Relaxed structures: Zr3CN2

In Zr3CN2, one N atom in 12 (site 1 of 2) was replaced by O, F or P. All runs used one cell of 36 atoms, in which the atoms and the lattice relaxed.

O substituting for N (site 1 of 2) in Zr3CN2 (P-6m2), 1 in 12, relaxed in r2SCAN:
{"group": "P31m", "cell": {"a": 5.581, "c": 16.577}, "sites": [["C", "1a", 0, 0, 0.4974], ["C", "1a", 0, 0, 0.6697], ["C", "2b", "1/3", "2/3", 0.4973], ["C", "2b", "1/3", "2/3", 0.6693], ["N", "1a", 0, 0, 0.1633], ["N", "1a", 0, 0, 0.3279], ["N", "1a", 0, 0, 0.8404], ["N", "2b", "1/3", "2/3", 0.0014], ["N", "2b", "1/3", "2/3", 0.1653], ["N", "2b", "1/3", "2/3", 0.3283], ["N", "2b", "1/3", "2/3", 0.838], ["O", "1a", 0, 0, 0.0015], ["Zr", "3c", 0, 0.3331, 0.2496], ["Zr", "3c", 0, 0.3334, 0.5834], ["Zr", "3c", 0, 0.3378, 0.9154], ["Zr", "3c", 0, 0.6621, 0.0852], ["Zr", "3c", 0, 0.6666, 0.4185], ["Zr", "3c", 0, 0.6668, 0.7483]]}

O substituting for N (site 1 of 2) in Zr3CN2 (P-6m2), 1 in 12, relaxed in PBEsol:
{"group": "P31m", "cell": {"a": 5.541, "c": 16.414}, "sites": [["C", "1a", 0, 0, 0.4978], ["C", "1a", 0, 0, 0.6694], ["C", "2b", "1/3", "2/3", 0.4977], ["C", "2b", "1/3", "2/3", 0.669], ["N", "1a", 0, 0, 0.1634], ["N", "1a", 0, 0, 0.3283], ["N", "1a", 0, 0, 0.84], ["N", "2b", "1/3", "2/3", 0.0013], ["N", "2b", "1/3", "2/3", 0.1653], ["N", "2b", "1/3", "2/3", 0.3286], ["N", "2b", "1/3", "2/3", 0.8377], ["O", "1a", 0, 0, 0.0014], ["Zr", "3c", 0, 0.3331, 0.2498], ["Zr", "3c", 0, 0.3334, 0.5833], ["Zr", "3c", 0, 0.3378, 0.9153], ["Zr", "3c", 0, 0.6623, 0.085], ["Zr", "3c", 0, 0.6666, 0.418], ["Zr", "3c", 0, 0.6668, 0.7487]]}

O substituting for N (site 1 of 2) in Zr3CN2 (P-6m2), 1 in 12, relaxed in HSE12s:
{"group": "P31m", "cell": {"a": 5.547, "c": 16.458}, "sites": [["C", "1a", 0, 0, 0.3301], ["C", "1a", 0, 0, 0.5028], ["C", "2b", "1/3", "2/3", 0.3305], ["C", "2b", "1/3", "2/3", 0.5029], ["N", "1a", 0, 0, 0.1592], ["N", "1a", 0, 0, 0.6725], ["N", "1a", 0, 0, 0.8369], ["N", "2b", "1/3", "2/3", 0.1616], ["N", "2b", "1/3", "2/3", 0.6721], ["N", "2b", "1/3", "2/3", 0.8349], ["N", "2b", "1/3", "2/3", 0.9984], ["O", "1a", 0, 0, 0.9983], ["Zr", "3c", 0, 0.3332, 0.2514], ["Zr", "3c", 0, 0.3334, 0.5819], ["Zr", "3c", 0, 0.3379, 0.9149], ["Zr", "3c", 0, 0.6622, 0.0843], ["Zr", "3c", 0, 0.6666, 0.4167], ["Zr", "3c", 0, 0.6669, 0.7507]]}

O substituting for N (site 1 of 2) in Zr3CN2 (P-6m2), 1 in 12, relaxed in HSE06:
{"group": "P31m", "cell": {"a": 5.556, "c": 16.475}, "sites": [["C", "1a", 0, 0, 0.3302], ["C", "1a", 0, 0, 0.5027], ["C", "2b", "1/3", "2/3", 0.3306], ["C", "2b", "1/3", "2/3", 0.5028], ["N", "1a", 0, 0, 0.1593], ["N", "1a", 0, 0, 0.6724], ["N", "1a", 0, 0, 0.8369], ["N", "2b", "1/3", "2/3", 0.1618], ["N", "2b", "1/3", "2/3", 0.672], ["N", "2b", "1/3", "2/3", 0.8349], ["N", "2b", "1/3", "2/3", 0.9985], ["O", "1a", 0, 0, 0.9983], ["Zr", "3c", 0, 0.3332, 0.2515], ["Zr", "3c", 0, 0.3335, 0.5818], ["Zr", "3c", 0, 0.338, 0.9149], ["Zr", "3c", 0, 0.6621, 0.0844], ["Zr", "3c", 0, 0.6665, 0.4166], ["Zr", "3c", 0, 0.6669, 0.7506]]}

F substituting for N (site 1 of 2) in Zr3CN2 (P-6m2), 1 in 12, relaxed in r2SCAN:
{"group": "P31m", "cell": {"a": 5.597, "c": 16.612}, "sites": [["C", "1a", 0, 0, 0.4975], ["C", "1a", 0, 0, 0.6698], ["C", "2b", "1/3", "2/3", 0.4974], ["C", "2b", "1/3", "2/3", 0.6687], ["F", "1a", 0, 0, 0.0016], ["N", "1a", 0, 0, 0.1609], ["N", "1a", 0, 0, 0.3276], ["N", "1a", 0, 0, 0.8431], ["N", "2b", "1/3", "2/3", 0.0016], ["N", "2b", "1/3", "2/3", 0.1668], ["N", "2b", "1/3", "2/3", 0.3288], ["N", "2b", "1/3", "2/3", 0.8361], ["Zr", "3c", 0, 0.3325, 0.2503], ["Zr", "3c", 0, 0.3335, 0.5829], ["Zr", "3c", 0, 0.3471, 0.9122], ["Zr", "3c", 0, 0.6519, 0.0884], ["Zr", "3c", 0, 0.6664, 0.4191], ["Zr", "3c", 0, 0.6671, 0.7472]]}

F substituting for N (site 1 of 2) in Zr3CN2 (P-6m2), 1 in 12, relaxed in PBEsol:
{"group": "P31m", "cell": {"a": 5.558, "c": 16.44}, "sites": [["C", "1a", 0, 0, 0.3305], ["C", "1a", 0, 0, 0.502], ["C", "2b", "1/3", "2/3", 0.3315], ["C", "2b", "1/3", "2/3", 0.5023], ["F", "1a", 0, 0, 0.9985], ["N", "1a", 0, 0, 0.157], ["N", "1a", 0, 0, 0.6719], ["N", "1a", 0, 0, 0.839], ["N", "2b", "1/3", "2/3", 0.1642], ["N", "2b", "1/3", "2/3", 0.6709], ["N", "2b", "1/3", "2/3", 0.8331], ["N", "2b", "1/3", "2/3", 0.9987], ["Zr", "3c", 0, 0.3328, 0.2523], ["Zr", "3c", 0, 0.3336, 0.5814], ["Zr", "3c", 0, 0.348, 0.9118], ["Zr", "3c", 0, 0.6526, 0.0878], ["Zr", "3c", 0, 0.6664, 0.417], ["Zr", "3c", 0, 0.6675, 0.7495]]}

F substituting for N (site 1 of 2) in Zr3CN2 (P-6m2), 1 in 12, relaxed in HSE12s:
{"group": "P31m", "cell": {"a": 5.564, "c": 16.49}, "sites": [["C", "1a", 0, 0, 0.33], ["C", "1a", 0, 0, 0.5026], ["C", "2b", "1/3", "2/3", 0.331], ["C", "2b", "1/3", "2/3", 0.5028], ["F", "1a", 0, 0, 0.9982], ["N", "1a", 0, 0, 0.1566], ["N", "1a", 0, 0, 0.6727], ["N", "1a", 0, 0, 0.8393], ["N", "2b", "1/3", "2/3", 0.1634], ["N", "2b", "1/3", "2/3", 0.6716], ["N", "2b", "1/3", "2/3", 0.8334], ["N", "2b", "1/3", "2/3", 0.9982], ["Zr", "3c", 0, 0.3329, 0.2526], ["Zr", "3c", 0, 0.3336, 0.5812], ["Zr", "3c", 0, 0.3482, 0.9117], ["Zr", "3c", 0, 0.6529, 0.0875], ["Zr", "3c", 0, 0.6665, 0.4171], ["Zr", "3c", 0, 0.6675, 0.7499]]}

F substituting for N (site 1 of 2) in Zr3CN2 (P-6m2), 1 in 12, relaxed in HSE06:
{"group": "P31m", "cell": {"a": 5.573, "c": 16.51}, "sites": [["C", "1a", 0, 0, 0.3301], ["C", "1a", 0, 0, 0.5025], ["C", "2b", "1/3", "2/3", 0.3311], ["C", "2b", "1/3", "2/3", 0.5027], ["F", "1a", 0, 0, 0.9983], ["N", "1a", 0, 0, 0.1567], ["N", "1a", 0, 0, 0.6726], ["N", "1a", 0, 0, 0.8392], ["N", "2b", "1/3", "2/3", 0.1636], ["N", "2b", "1/3", "2/3", 0.6715], ["N", "2b", "1/3", "2/3", 0.8333], ["N", "2b", "1/3", "2/3", 0.9982], ["Zr", "3c", 0, 0.3329, 0.2527], ["Zr", "3c", 0, 0.3336, 0.581], ["Zr", "3c", 0, 0.3484, 0.9115], ["Zr", "3c", 0, 0.6527, 0.0877], ["Zr", "3c", 0, 0.6665, 0.4171], ["Zr", "3c", 0, 0.6675, 0.7498]]}

P substituting for N (site 1 of 2) in Zr3CN2 (P-6m2), 1 in 12, relaxed in r2SCAN:
{"group": "P31m", "cell": {"a": 5.633, "c": 16.729}, "sites": [["C", "1a", 0, 0, 0.4975], ["C", "1a", 0, 0, 0.6664], ["C", "2b", "1/3", "2/3", 0.4975], ["C", "2b", "1/3", "2/3", 0.6675], ["N", "1a", 0, 0, 0.1708], ["N", "1a", 0, 0, 0.331], ["N", "1a", 0, 0, 0.8327], ["N", "2b", "1/3", "2/3", 0.0012], ["N", "2b", "1/3", "2/3", 0.1691], ["N", "2b", "1/3", "2/3", 0.3302], ["N", "2b", "1/3", "2/3", 0.8343], ["P", "1a", 0, 0, 0.001], ["Zr", "3c", 0, 0.331, 0.2521], ["Zr", "3c", 0, 0.3334, 0.5827], ["Zr", "3c", 0, 0.3511, 0.9113], ["Zr", "3c", 0, 0.6478, 0.0891], ["Zr", "3c", 0, 0.6668, 0.4199], ["Zr", "3c", 0, 0.6687, 0.7453]]}

P substituting for N (site 1 of 2) in Zr3CN2 (P-6m2), 1 in 12, relaxed in PBEsol:
{"group": "P31m", "cell": {"a": 5.592, "c": 16.555}, "sites": [["C", "1a", 0, 0, 0.3338], ["C", "1a", 0, 0, 0.5021], ["C", "2b", "1/3", "2/3", 0.3329], ["C", "2b", "1/3", "2/3", 0.502], ["N", "1a", 0, 0, 0.1671], ["N", "1a", 0, 0, 0.6687], ["N", "1a", 0, 0, 0.8296], ["N", "2b", "1/3", "2/3", 0.1666], ["N", "2b", "1/3", "2/3", 0.6693], ["N", "2b", "1/3", "2/3", 0.8304], ["N", "2b", "1/3", "2/3", 0.9989], ["P", "1a", 0, 0, 0.9991], ["Zr", "3c", 0, 0.3314, 0.2543], ["Zr", "3c", 0, 0.3333, 0.5806], ["Zr", "3c", 0, 0.3525, 0.9108], ["Zr", "3c", 0, 0.6486, 0.0892], ["Zr", "3c", 0, 0.6666, 0.4174], ["Zr", "3c", 0, 0.669, 0.7475]]}

P substituting for N (site 1 of 2) in Zr3CN2 (P-6m2), 1 in 12, relaxed in HSE12s:
{"group": "P31m", "cell": {"a": 5.599, "c": 16.615}, "sites": [["C", "1a", 0, 0, 0.4972], ["C", "1a", 0, 0, 0.6666], ["C", "2b", "1/3", "2/3", 0.4973], ["C", "2b", "1/3", "2/3", 0.6677], ["N", "1a", 0, 0, 0.1705], ["N", "1a", 0, 0, 0.3306], ["N", "1a", 0, 0, 0.8332], ["N", "2b", "1/3", "2/3", 0.0014], ["N", "2b", "1/3", "2/3", 0.169], ["N", "2b", "1/3", "2/3", 0.3298], ["N", "2b", "1/3", "2/3", 0.8346], ["P", "1a", 0, 0, 0.0011], ["Zr", "3c", 0, 0.3309, 0.2518], ["Zr", "3c", 0, 0.3334, 0.5828], ["Zr", "3c", 0, 0.3512, 0.9115], ["Zr", "3c", 0, 0.6477, 0.0891], ["Zr", "3c", 0, 0.6668, 0.4196], ["Zr", "3c", 0, 0.6688, 0.7455]]}

P substituting for N (site 1 of 2) in Zr3CN2 (P-6m2), 1 in 12, relaxed in HSE06:
{"group": "P31m", "cell": {"a": 5.607, "c": 16.629}, "sites": [["C", "1a", 0, 0, 0.4973], ["C", "1a", 0, 0, 0.6665], ["C", "2b", "1/3", "2/3", 0.4974], ["C", "2b", "1/3", "2/3", 0.6675], ["N", "1a", 0, 0, 0.1705], ["N", "1a", 0, 0, 0.3307], ["N", "1a", 0, 0, 0.8331], ["N", "2b", "1/3", "2/3", 0.0013], ["N", "2b", "1/3", "2/3", 0.1691], ["N", "2b", "1/3", "2/3", 0.3299], ["N", "2b", "1/3", "2/3", 0.8344], ["P", "1a", 0, 0, 0.001], ["Zr", "3c", 0, 0.3309, 0.2519], ["Zr", "3c", 0, 0.3335, 0.5829], ["Zr", "3c", 0, 0.351, 0.9112], ["Zr", "3c", 0, 0.6478, 0.0892], ["Zr", "3c", 0, 0.6668, 0.4198], ["Zr", "3c", 0, 0.6687, 0.7455]]}
